Relaxed structures: MgTa2Pd9

One point defect at a time was put into MgTa2Pd9: Ta-on-Pd antisite (site 3 of 4); Ta vacancy; N interstitial. The perfect cell has 24 atoms. Its lattice was held, and the atoms relaxed.

MgTa2Pd9 (P4/mmm), relaxed in r2SCAN:
{"group": "P4/mmm", "cell": {"a": 3.929, "c": 11.816}, "sites": [["Mg", "1a", 0, 0, 0], ["Pd", "1c", 0.5, 0.5, 0], ["Pd", "2e", 0, 0.5, 0.5], ["Pd", "2h", 0.5, 0.5, 0.3379], ["Pd", "4i", 0, 0.5, 0.1729], ["Ta", "2g", 0, 0, 0.3259]]}

MgTa2Pd9 (P4/mmm), relaxed in PBEsol:
{"group": "P4/mmm", "cell": {"a": 3.908, "c": 11.739}, "sites": [["Mg", "1a", 0, 0, 0], ["Pd", "1c", 0.5, 0.5, 0], ["Pd", "2e", 0, 0.5, 0.5], ["Pd", "2h", 0.5, 0.5, 0.3374], ["Pd", "4i", 0, 0.5, 0.1726], ["Ta", "2g", 0, 0, 0.3262]]}

MgTa2Pd9 (P4/mmm), relaxed in r2SCAN+D3(BJ):
{"group": "P4/mmm", "cell": {"a": 3.908, "c": 11.741}, "sites": [["Mg", "1a", 0, 0, 0], ["Pd", "1c", 0.5, 0.5, 0], ["Pd", "2e", 0, 0.5, 0.5], ["Pd", "2h", 0.5, 0.5, 0.3374], ["Pd", "4i", 0, 0.5, 0.1719], ["Ta", "2g", 0, 0, 0.3258]]}

A neutral Ta-on-Pd antisite (site 3 of 4) in MgTa2Pd9 (P4/mmm), 24-atom cell, relaxed in r2SCAN:
{"group": "I4mm", "cell": {"a": 5.557, "c": 23.632}, "sites": [["Mg", "4b", 0, 0.5, 0.4997], ["Pd", "2a", 0, 0, 0.3323], ["Pd", "2a", 0, 0, 0.4986], ["Pd", "2a", 0, 0, 0.6678], ["Pd", "2a", 0, 0, 0.8342], ["Pd", "2a", 0, 0, 0.9998], ["Pd", "8c", 0.2468, 0.2468, 0.7511], ["Pd", "8c", 0.248, 0.248, 0.5843], ["Pd", "8c", 0.2498, 0.2498, 0.4142], ["Ta", "2a", 0, 0, 0.1702], ["Ta", "4b", 0, 0.5, 0.1628], ["Ta", "4b", 0, 0.5, 0.3367]]}

A neutral Ta-on-Pd antisite (site 3 of 4) in MgTa2Pd9 (P4/mmm), 24-atom cell, relaxed in PBEsol:
{"group": "I4mm", "cell": {"a": 5.527, "c": 23.477}, "sites": [["Mg", "4b", 0, 0.5, 0.4997], ["Pd", "2a", 0, 0, 0.3325], ["Pd", "2a", 0, 0, 0.4986], ["Pd", "2a", 0, 0, 0.6678], ["Pd", "2a", 0, 0, 0.8343], ["Pd", "2a", 0, 0, 0.9998], ["Pd", "8c", 0.2468, 0.2468, 0.7511], ["Pd", "8c", 0.248, 0.248, 0.5844], ["Pd", "8c", 0.2498, 0.2498, 0.4143], ["Ta", "2a", 0, 0, 0.1699], ["Ta", "4b", 0, 0.5, 0.1629], ["Ta", "4b", 0, 0.5, 0.3366]]}

A neutral Ta-on-Pd antisite (site 3 of 4) in MgTa2Pd9 (P4/mmm), 24-atom cell, relaxed in r2SCAN+D3(BJ):
{"group": "I4mm", "cell": {"a": 5.527, "c": 23.481}, "sites": [["Mg", "4b", 0, 0.5, 0.4997], ["Pd", "2a", 0, 0, 0.3325], ["Pd", "2a", 0, 0, 0.4986], ["Pd", "2a", 0, 0, 0.6677], ["Pd", "2a", 0, 0, 0.8344], ["Pd", "2a", 0, 0, 0.9998], ["Pd", "8c", 0.2468, 0.2468, 0.7512], ["Pd", "8c", 0.248, 0.248, 0.5839], ["Pd", "8c", 0.2498, 0.2498, 0.4146], ["Ta", "2a", 0, 0, 0.1699], ["Ta", "4b", 0, 0.5, 0.1627], ["Ta", "4b", 0, 0.5, 0.3368]]}

A neutral Ta vacancy in MgTa2Pd9 (P4/mmm), 24-atom cell, relaxed in r2SCAN:
{"group": "I4mm", "cell": {"a": 5.557, "c": 23.632}, "sites": [["Mg", "2a", 0, 0, 0.0008], ["Mg", "2a", 0, 0, 0.5055], ["Pd", "4b", 0, 0.5, 0.169], ["Pd", "4b", 0, 0.5, 0.3315], ["Pd", "4b", 0, 0.5, 0.4994], ["Pd", "8c", 0.2492, 0.2492, 0.7503], ["Pd", "8c", 0.2493, 0.2493, 0.0874], ["Pd", "8c", 0.2495, 0.2495, 0.913], ["Ta", "2a", 0, 0, 0.3349], ["Ta", "2a", 0, 0, 0.6627], ["Ta", "2a", 0, 0, 0.8304]]}

A neutral Ta vacancy in MgTa2Pd9 (P4/mmm), 24-atom cell, relaxed in PBEsol:
{"group": "I4mm", "cell": {"a": 5.527, "c": 23.477}, "sites": [["Mg", "2a", 0, 0, 0.001], ["Mg", "2a", 0, 0, 0.505], ["Pd", "4b", 0, 0.5, 0.1688], ["Pd", "4b", 0, 0.5, 0.3315], ["Pd", "4b", 0, 0.5, 0.4996], ["Pd", "8c", 0.2489, 0.2489, 0.0874], ["Pd", "8c", 0.2495, 0.2495, 0.75], ["Pd", "8c", 0.2495, 0.2495, 0.9132], ["Ta", "2a", 0, 0, 0.3346], ["Ta", "2a", 0, 0, 0.6631], ["Ta", "2a", 0, 0, 0.8307]]}

A neutral Ta vacancy in MgTa2Pd9 (P4/mmm), 24-atom cell, relaxed in r2SCAN+D3(BJ):
{"group": "I4mm", "cell": {"a": 5.527, "c": 23.481}, "sites": [["Mg", "2a", 0, 0, 0.0008], ["Mg", "2a", 0, 0, 0.5054], ["Pd", "4b", 0, 0.5, 0.1688], ["Pd", "4b", 0, 0.5, 0.3316], ["Pd", "4b", 0, 0.5, 0.4996], ["Pd", "8c", 0.2487, 0.2487, 0.0871], ["Pd", "8c", 0.2495, 0.2495, 0.9135], ["Pd", "8c", 0.2497, 0.2497, 0.75], ["Ta", "2a", 0, 0, 0.335], ["Ta", "2a", 0, 0, 0.6628], ["Ta", "2a", 0, 0, 0.8306]]}

A neutral N interstitial in MgTa2Pd9 (P4/mmm), 24-atom cell, relaxed in r2SCAN:
{"group": "I4/mmm", "cell": {"a": 5.557, "c": 23.632}, "sites": [["Mg", "4e", 0, 0, 0.2502], ["N", "2a", 0, 0, 0], ["Pd", "4d", 0, 0.5, 0.25], ["Pd", "8g", 0, 0.5, 0.0838], ["Pd", "8h", 0.2333, 0.2333, 0.5], ["Pd", "16m", 0.2495, 0.2495, 0.165], ["Ta", "4e", 0, 0, 0.0867], ["Ta", "4e", 0, 0, 0.4111]]}

A neutral N interstitial in MgTa2Pd9 (P4/mmm), 24-atom cell, relaxed in PBEsol:
{"group": "I4/mmm", "cell": {"a": 5.527, "c": 23.477}, "sites": [["Mg", "4e", 0, 0, 0.25], ["N", "2a", 0, 0, 0], ["Pd", "4d", 0, 0.5, 0.25], ["Pd", "8g", 0, 0.5, 0.0839], ["Pd", "8h", 0.2344, 0.2344, 0.5], ["Pd", "16m", 0.2497, 0.2497, 0.1652], ["Ta", "4e", 0, 0, 0.0872], ["Ta", "4e", 0, 0, 0.4113]]}

A neutral N interstitial in MgTa2Pd9 (P4/mmm), 24-atom cell, relaxed in r2SCAN+D3(BJ):
{"group": "I4/mmm", "cell": {"a": 5.527, "c": 23.481}, "sites": [["Mg", "4e", 0, 0, 0.2501], ["N", "2a", 0, 0, 0], ["Pd", "4d", 0, 0.5, 0.25], ["Pd", "8g", 0, 0.5, 0.0839], ["Pd", "8h", 0.2335, 0.2335, 0.5], ["Pd", "16m", 0.2496, 0.2496, 0.1655], ["Ta", "4e", 0, 0, 0.0871], ["Ta", "4e", 0, 0, 0.411]]}
